Relaxed structures: CdS

The crystal structure of CdS was changed from P3m1 to zinc blende, P63mc, rocksalt or wurtzite. The composition was held, and the atoms and the lattice relaxed within each structure's symmetry.

CdS (P3m1), relaxed in PBEsol (VASP):
{"group": "P3m1", "cell": {"a": 4.126, "c": 33.658}, "sites": [["Cd", "1a", 0, 0, 0.2999], ["Cd", "1a", 0, 0, 0.6], ["Cd", "1a", 0, 0, 0], ["Cd", "1b", "1/3", "2/3", 0.0999], ["Cd", "1b", "1/3", "2/3", 0.4], ["Cd", "1b", "1/3", "2/3", 0.7], ["Cd", "1b", "1/3", "2/3", 0.8999], ["Cd", "1c", "2/3", "1/3", 0.1999], ["Cd", "1c", "2/3", "1/3", 0.5], ["Cd", "1c", "2/3", "1/3", 0.8], ["S", "1a", 0, 0, 0.0751], ["S", "1a", 0, 0, 0.375], ["S", "1a", 0, 0, 0.675], ["S", "1b", "1/3", "2/3", 0.175], ["S", "1b", "1/3", "2/3", 0.475], ["S", "1b", "1/3", "2/3", 0.775], ["S", "1b", "1/3", "2/3", 0.975], ["S", "1c", "2/3", "1/3", 0.275], ["S", "1c", "2/3", "1/3", 0.575], ["S", "1c", "2/3", "1/3", 0.8751]]}

CdS (P3m1), relaxed in mBEEF (VASP):
{"group": "P3m1", "cell": {"a": 4.178, "c": 34.153}, "sites": [["Cd", "1a", 0, 0, 0.0001], ["Cd", "1a", 0, 0, 0.3001], ["Cd", "1a", 0, 0, 0.6001], ["Cd", "1b", "1/3", "2/3", 0.1], ["Cd", "1b", "1/3", "2/3", 0.4001], ["Cd", "1b", "1/3", "2/3", 0.7001], ["Cd", "1b", "1/3", "2/3", 0.9], ["Cd", "1c", "2/3", "1/3", 0.2001], ["Cd", "1c", "2/3", "1/3", 0.5001], ["Cd", "1c", "2/3", "1/3", 0.8001], ["S", "1a", 0, 0, 0.075], ["S", "1a", 0, 0, 0.3749], ["S", "1a", 0, 0, 0.6749], ["S", "1b", "1/3", "2/3", 0.1749], ["S", "1b", "1/3", "2/3", 0.4749], ["S", "1b", "1/3", "2/3", 0.7749], ["S", "1b", "1/3", "2/3", 0.9749], ["S", "1c", "2/3", "1/3", 0.2749], ["S", "1c", "2/3", "1/3", 0.5749], ["S", "1c", "2/3", "1/3", 0.875]]}

CdS (P3m1), relaxed in LDA (SIESTA):
{"group": "P3m1", "cell": {"a": 4.061, "c": 33.134}, "sites": [["Cd", "1a", 0, 0, 0.3], ["Cd", "1a", 0, 0, 0.6], ["Cd", "1a", 0, 0, 0], ["Cd", "1b", "1/3", "2/3", 0.1], ["Cd", "1b", "1/3", "2/3", 0.4], ["Cd", "1b", "1/3", "2/3", 0.6999], ["Cd", "1b", "1/3", "2/3", 0.9], ["Cd", "1c", "2/3", "1/3", 0.2], ["Cd", "1c", "2/3", "1/3", 0.5], ["Cd", "1c", "2/3", "1/3", 0.7999], ["S", "1a", 0, 0, 0.075], ["S", "1a", 0, 0, 0.375], ["S", "1a", 0, 0, 0.675], ["S", "1b", "1/3", "2/3", 0.1751], ["S", "1b", "1/3", "2/3", 0.475], ["S", "1b", "1/3", "2/3", 0.775], ["S", "1b", "1/3", "2/3", 0.975], ["S", "1c", "2/3", "1/3", 0.275], ["S", "1c", "2/3", "1/3", 0.575], ["S", "1c", "2/3", "1/3", 0.875]]}

CdS (Fm-3m), relaxed in mBEEF (VASP):
{"group": "Fm-3m", "cell": {"a": 5.487}, "sites": [["Cd", "4a", 0, 0, 0], ["S", "4b", 0, 0, 0.5]]}
